Tl3TaO4 (I-43m)

Tl3TaO4 was derived from Tl3TaS4 (I-43m) by replacing S by O.

How was it computed?
r2SCAN: meta-GGA DFT (VASP), gave the structure
HSE06@PBE: hybrid DFT (GPAW), at the r2SCAN geometry
PBEsol: plane-wave DFT (VASP), relaxed for itself

Computing times, on virtual CPUs of a shared Intel Xeon server
Method | k-points | One run
r2SCAN (VASP) | 5×5×5 | not given
r2SCAN (GPAW) | 5×5×5 | 5.8 min on 6 CPUs
PBEsol (VASP) | 5×5×5 | not given
r2SCAN+rVV10 (VASP) | 5×5×5 | not given
HSE06@PBE (GPAW) | 3×3×3 | 94 s on 4 CPUs
One run is the wall time to compute the 8-atom cell from scratch, at fixed geometry with those k-points, plus any analysis of its bands, orbitals and charges, which differs between methods.

A machine-learned potential finds that this structure, once disturbed, distorts and gains at least 64 meV per atom. Spin-orbit coupling is left out of the properties listed below, though the crystal holds Tl.

Where are the atoms?
The crystal is cubic (I-43m). Its primitive cell in fractional coordinates:
a, b, c = 5.947, 5.947, 5.947 Å; α, β, γ = 109.47°, 109.47°, 109.47°
O 0 0.6862 0
O 0.6862 0 0
O 0 0 0.6862
O 0.3138 0.3138 0.3138
Ta 0 0 0
Tl 0 0.5 0.5
Tl 0.5 0 0.5
Tl 0.5 0.5 0

What does the calculation predict?
Property | Method and value
Band gap (eV) | r2SCAN gives 2.84, HSE06@PBE gives 3.35, PBEsol gives 2.45
Formation energy (eV/atom) | r2SCAN gives −1.688, PBEsol gives −1.536
Volume per atom (Å³) | r2SCAN gives 20.23, PBEsol gives 19.61
Harmonic-mean electron mass (m_e) | r2SCAN gives 0.451, PBEsol gives 0.440
Harmonic-mean hole mass (m_e) | r2SCAN gives 1.48, PBEsol gives 1.41
Mean electronic permittivity | PBEsol gives 5.81

In r2SCAN the gap is indirect; the valence edge is mainly O p and Tl s; the conduction edge is mainly Tl p. The machine-learned potential MACE-MPA-0 disagrees on the volume per atom, giving 22.06 Å³.

What is known of its stability?
At 0 K, PBEsol finds a vibration that is very soft or unstable.